Relaxed structures: Li2AgIn2

One point defect at a time was put into Li2AgIn2: Li-on-Ag antisite; Li vacancy (8-fold site); Li-on-In antisite (next to 4 Ag, 3 In and 7 Li). The perfect cell has 35 atoms. Its lattice was held, and the atoms relaxed.

A neutral Li-on-Ag antisite in Li2AgIn2 (R3m), 35-atom cell, relaxed in r2SCAN:
{"group": "R3", "cell": {"a": 12.537, "c": 14.674}, "sites": [["Ag", "9b", 0.0476, 0.2366, 0.063], ["Ag", "9b", 0.1415, 0.7112, 0.395], ["In", "3a", 0, 0, 0.2186], ["In", "3a", 0, 0, 0.7974], ["In", "9b", 0.0479, 0.239, 0.8744], ["In", "9b", 0.0481, 0.2408, 0.4583], ["In", "9b", 0.1444, 0.7134, 0.7953], ["In", "9b", 0.1445, 0.7123, 0.2053], ["Li", "3a", 0, 0, 0.0083], ["Li", "3a", 0, 0, 0.4119], ["Li", "3a", 0, 0, 0.6043], ["Li", "9b", 0.0475, 0.2393, 0.671], ["Li", "9b", 0.0496, 0.2405, 0.2596], ["Li", "9b", 0.1411, 0.7152, 0.003], ["Li", "9b", 0.1436, 0.7138, 0.5949]]}

A neutral Li-on-Ag antisite in Li2AgIn2 (R3m), 35-atom cell, relaxed in PBE:
{"group": "R3", "cell": {"a": 12.699, "c": 14.8}, "sites": [["Ag", "9b", 0.0464, 0.2358, 0.0633], ["Ag", "9b", 0.1416, 0.7107, 0.3961], ["In", "3a", 0, 0, 0.2223], ["In", "3a", 0, 0, 0.7976], ["In", "9b", 0.0477, 0.2401, 0.4556], ["In", "9b", 0.0478, 0.2398, 0.8745], ["In", "9b", 0.1441, 0.7123, 0.7945], ["In", "9b", 0.1447, 0.7113, 0.2062], ["Li", "3a", 0, 0, 0.0098], ["Li", "3a", 0, 0, 0.4139], ["Li", "3a", 0, 0, 0.6056], ["Li", "9b", 0.0475, 0.2392, 0.6709], ["Li", "9b", 0.0507, 0.2413, 0.258], ["Li", "9b", 0.1407, 0.7157, 0.0035], ["Li", "9b", 0.144, 0.7134, 0.5943]]}

A neutral Li vacancy (8-fold site) in Li2AgIn2 (R3m), 35-atom cell, relaxed in r2SCAN:
{"group": "R3", "cell": {"a": 12.537, "c": 14.674}, "sites": [["Ag", "3a", 0, 0, 0.4202], ["Ag", "9b", 0.0288, 0.2323, 0.0556], ["Ag", "9b", 0.1303, 0.7042, 0.4021], ["In", "3a", 0, 0, 0.228], ["In", "3a", 0, 0, 0.7836], ["In", "9b", 0.0476, 0.2456, 0.4565], ["In", "9b", 0.0603, 0.2412, 0.8686], ["In", "9b", 0.1403, 0.6961, 0.7975], ["In", "9b", 0.155, 0.7067, 0.2126], ["Li", "3a", 0, 0, 0.0079], ["Li", "9b", 0.0358, 0.2167, 0.6665], ["Li", "9b", 0.0534, 0.2475, 0.2552], ["Li", "9b", 0.1485, 0.7269, 0.5994], ["Li", "9b", 0.1487, 0.7199, 0.0079]]}

A neutral Li vacancy (8-fold site) in Li2AgIn2 (R3m), 35-atom cell, relaxed in PBE:
{"group": "R3", "cell": {"a": 12.699, "c": 14.8}, "sites": [["Ag", "3a", 0, 0, 0.4228], ["Ag", "9b", 0.0272, 0.2308, 0.0558], ["Ag", "9b", 0.1286, 0.7032, 0.4034], ["In", "3a", 0, 0, 0.2311], ["In", "3a", 0, 0, 0.777], ["In", "9b", 0.0481, 0.2472, 0.454], ["In", "9b", 0.0618, 0.2398, 0.8693], ["In", "9b", 0.1399, 0.6939, 0.7971], ["In", "9b", 0.1584, 0.7062, 0.2143], ["Li", "3a", 0, 0, 0.0076], ["Li", "9b", 0.0358, 0.2194, 0.6674], ["Li", "9b", 0.053, 0.2481, 0.2527], ["Li", "9b", 0.1482, 0.729, 0.5993], ["Li", "9b", 0.1491, 0.72, 0.009]]}

A neutral Li-on-In antisite (next to 4 Ag, 3 In and 7 Li) in Li2AgIn2 (R3m), 35-atom cell, relaxed in r2SCAN:
{"group": "R3", "cell": {"a": 12.537, "c": 14.674}, "sites": [["Ag", "3a", 0, 0, 0.3727], ["Ag", "9b", 0.0436, 0.2335, 0.0641], ["Ag", "9b", 0.1353, 0.7082, 0.4057], ["In", "3a", 0, 0, 0.7909], ["In", "9b", 0.0444, 0.2296, 0.4573], ["In", "9b", 0.0455, 0.241, 0.873], ["In", "9b", 0.1398, 0.7143, 0.215], ["In", "9b", 0.146, 0.7111, 0.7993], ["Li", "3a", 0, 0, 0.0032], ["Li", "3a", 0, 0, 0.1886], ["Li", "3a", 0, 0, 0.5857], ["Li", "9b", 0.0415, 0.2339, 0.6699], ["Li", "9b", 0.0431, 0.2215, 0.2596], ["Li", "9b", 0.1403, 0.7147, 0.009], ["Li", "9b", 0.145, 0.7122, 0.6001]]}

A neutral Li-on-In antisite (next to 4 Ag, 3 In and 7 Li) in Li2AgIn2 (R3m), 35-atom cell, relaxed in PBE:
{"group": "R3", "cell": {"a": 12.699, "c": 14.8}, "sites": [["Ag", "3a", 0, 0, 0.3681], ["Ag", "9b", 0.0433, 0.2325, 0.0638], ["Ag", "9b", 0.1338, 0.7084, 0.4089], ["In", "3a", 0, 0, 0.7864], ["In", "9b", 0.0429, 0.2276, 0.4557], ["In", "9b", 0.0435, 0.2395, 0.8727], ["In", "9b", 0.1391, 0.7136, 0.2177], ["In", "9b", 0.1469, 0.7108, 0.8006], ["Li", "3a", 0, 0, 0.0009], ["Li", "3a", 0, 0, 0.186], ["Li", "3a", 0, 0, 0.5794], ["Li", "9b", 0.0414, 0.2333, 0.6699], ["Li", "9b", 0.0423, 0.2208, 0.2583], ["Li", "9b", 0.1403, 0.7146, 0.0104], ["Li", "9b", 0.1442, 0.7105, 0.6017]]}
